Relaxed structures: Mn2ZnAl

Films of Mn2ZnAl with (110) faces were cut to different thicknesses. Each has the bulk's composition, and bare surfaces. The in-plane lattice was held at the bulk's, and all atoms relaxed.

The (110) surface of Mn2ZnAl (P4/mmm), 3.8 Å film, spin-polarized, relaxed in PBEsol (GPAW):
8
Lattice="6.9734 0 0 0 3.8273 0 0 0 14.9137" pbc="T T F"
Al 3.487 0 6.382
Zn 0 0 6.543
Mn 1.794 1.914 6.52
Mn 5.179 1.914 6.52
Mn 1.794 0 8.394
Mn 5.179 0 8.394
Zn 0 1.914 8.37
Al 3.487 1.914 8.532
